Relaxed structures: TiAu4

In TiAu4, every Ti atom was replaced by Mn, Zr or Ta. Each began in the structure of TiAu4, and the atoms and the lattice relaxed within its symmetry.

TiAu4 (I4/m), relaxed in AM05 (VASP):
{"group": "I4/m", "cell": {"a": 6.459, "c": 3.937}, "sites": [["Au", "8h", 0.1053, 0.7058, 0.5], ["Ti", "2a", 0, 0, 0]]}

TiAu4 (I4/m), relaxed in r2SCAN+rVV10 (our DFT code):
{"group": "I4/m", "cell": {"a": 6.498, "c": 3.956}, "sites": [["Au", "8h", 0.1053, 0.7064, 0.5], ["Ti", "2a", 0, 0, 0]]}

TiAu4 (I4/m), relaxed in optB88-vdW (CP2K):
{"group": "I4/m", "cell": {"a": 6.569, "c": 4.012}, "sites": [["Au", "8h", 0.1053, 0.7066, 0.5], ["Ti", "2a", 0, 0, 0]]}

MnAu4 (I4/m), spin-polarized, relaxed in r2SCAN+rVV10 (our DFT code):
{"group": "I4/m", "cell": {"a": 6.482, "c": 3.986}, "sites": [["Au", "8h", 0.1016, 0.7043, 0.5], ["Mn", "2a", 0, 0, 0]]}

ZrAu4 (I4/m), relaxed in r2SCAN+rVV10 (our DFT code):
{"group": "I4/m", "cell": {"a": 6.597, "c": 4.083}, "sites": [["Au", "8h", 0.1046, 0.7032, 0.5], ["Zr", "2a", 0, 0, 0]]}

ZrAu4 (I4/m), relaxed in HISS (our DFT code):
{"group": "I4/m", "cell": {"a": 6.602, "c": 4.098}, "sites": [["Au", "8h", 0.1048, 0.7042, 0.5], ["Zr", "2a", 0, 0, 0]]}

TaAu4 (I4/m), relaxed in AM05 (VASP):
{"group": "I4/m", "cell": {"a": 6.346, "c": 4.171}, "sites": [["Au", "8h", 0.1049, 0.7047, 0.5], ["Ta", "2a", 0, 0, 0]]}

TaAu4 (I4/m), relaxed in r2SCAN+rVV10 (our DFT code):
{"group": "I4/m", "cell": {"a": 6.364, "c": 4.212}, "sites": [["Au", "8h", 0.1055, 0.7048, 0.5], ["Ta", "2a", 0, 0, 0]]}

TaAu4 (I4/m), relaxed in HISS (our DFT code):
{"group": "I4/m", "cell": {"a": 6.344, "c": 4.258}, "sites": [["Au", "8h", 0.1055, 0.7047, 0.5], ["Ta", "2a", 0, 0, 0]]}

TaAu4 (I4/m), relaxed in optB88-vdW (CP2K):
{"group": "I4/m", "cell": {"a": 6.445, "c": 4.254}, "sites": [["Au", "8h", 0.1058, 0.7052, 0.5], ["Ta", "2a", 0, 0, 0]]}

ZrAu4 (I4/m), held on the lattice of TiAu4, relaxed in r2SCAN (our DFT code):
{"group": "I4/m", "cell": {"a": 6.534, "c": 3.972}, "sites": [["Au", "8h", 0.1048, 0.7022, 0.5], ["Zr", "2a", 0, 0, 0]]}

ZrAu4 (I4/m), held on the lattice of TiAu4, relaxed in PBEsol (our DFT code):
{"group": "I4/m", "cell": {"a": 6.472, "c": 3.945}, "sites": [["Au", "8h", 0.1047, 0.7018, 0.5], ["Zr", "2a", 0, 0, 0]]}

ZrAu4 (I4/m), held on the lattice of TiAu4, relaxed in r2SCAN+rVV10 (our DFT code):
{"group": "I4/m", "cell": {"a": 6.498, "c": 3.956}, "sites": [["Au", "8h", 0.1046, 0.7018, 0.5], ["Zr", "2a", 0, 0, 0]]}

ZrAu4 (I4/m), held on the lattice of TiAu4, relaxed in HSE06 (our DFT code):
{"group": "I4/m", "cell": {"a": 6.555, "c": 3.93}, "sites": [["Au", "8h", 0.1055, 0.7024, 0.5], ["Zr", "2a", 0, 0, 0]]}

ZrAu4 (I4/m), held on the lattice of TiAu4, relaxed in HISS (our DFT code):
{"group": "I4/m", "cell": {"a": 6.558, "c": 3.904}, "sites": [["Au", "8h", 0.1054, 0.7023, 0.5], ["Zr", "2a", 0, 0, 0]]}
